Computed properties of BaCa2SnO (P4/mmm)

BaCa2SnO was built from Ba3SnO (Pm-3m) by replacing 66.7% of the Ba by Sr in an ordered pattern, then replacing Sr by Ca.

How was it computed?
We optimised the atoms and lattice with plane-wave r2SCAN in VASP, keeping the symmetry. For comparison we relaxed it with PBEsol (VASP), the machine-learned potential MACE-MPA-0+D3(BJ) and SG4 (VASP).

Computing times, on virtual CPUs of a shared AMD EPYC server
Method | k-points | One run
r2SCAN (VASP) | 5×5×4 | not given
r2SCAN (GPAW) | 5×5×4 | 3.6 min on 4 CPUs
PBEsol (VASP) | 5×5×4 | not given
SG4 (VASP) | 5×5×4 | not given
mBJ (VASP) | 5×5×4 | not given
HSE06 (VASP) | 3×3×3 | not given
MACE-MPA-0+D3(BJ) | n/a | under 1 s on 1 CPU
One run is the wall time to compute the 5-atom cell from scratch, at fixed geometry with those k-points, plus any analysis of its bands, orbitals and charges, which differs between methods.

SG4 is a GGA for solids, built on the semiclassical atom's expansion to fourth order.

Where are the atoms?
The crystal is tetragonal (P4/mmm). Its primitive cell in JSON:
{"lattice_angstrom": [[4.9976, 0.0, 0.0], [0.0, 4.9976, 0.0], [0.0, 0.0, 5.2586]], "species": ["O", "Sn", "Ca", "Ca", "Ba"], "fractional": [[0.5, 0.5, 0.5], [0.0, 0.0, 0.0], [0.0, 0.5, 0.5], [0.5, 0.0, 0.5], [0.5, 0.5, 0.0]]}

What is known of its stability?
At 0 K, MACE-MPA-0+D3(BJ) finds no imaginary vibration in a supercell of 40 atoms.

What does the calculation predict?
Property | Method and value
Formation energy (eV/atom) | r2SCAN gives −1.642, PBEsol gives −1.546, MACE-MPA-0+D3(BJ) gives −1.617
Volume per atom (Å³) | r2SCAN gives 26.27, PBEsol gives 25.37, MACE-MPA-0+D3(BJ) gives 25.74, SG4 gives 25.46
Bulk modulus (GPa) | MACE-MPA-0+D3(BJ) gives 52

It has no band gap in r2SCAN.